Relaxed structures: HfRh3

In HfRh3, one Hf atom in 8 was replaced by Ti or Ta. All runs used one cell of 32 atoms, in which the atoms and the lattice relaxed.

Ti substituting for Hf in HfRh3 (Pm-3m), 1 in 8, relaxed in PBEsol:
{"group": "Pm-3m", "cell": {"a": 7.767}, "sites": [["Hf", "1b", 0.5, 0.5, 0.5], ["Hf", "3c", 0, 0.5, 0.5], ["Hf", "3d", 0, 0, 0.5], ["Rh", "12i", 0, 0.2465, 0.2465], ["Rh", "12j", 0.2494, 0.2494, 0.5], ["Ti", "1a", 0, 0, 0]]}

Ta substituting for Hf in HfRh3 (Pm-3m), 1 in 8, relaxed in PBEsol:
{"group": "Pm-3m", "cell": {"a": 7.777}, "sites": [["Hf", "1b", 0.5, 0.5, 0.5], ["Hf", "3c", 0, 0.5, 0.5], ["Hf", "3d", 0, 0, 0.5], ["Rh", "12i", 0, 0.2473, 0.2473], ["Rh", "12j", 0.2494, 0.2494, 0.5], ["Ta", "1a", 0, 0, 0]]}
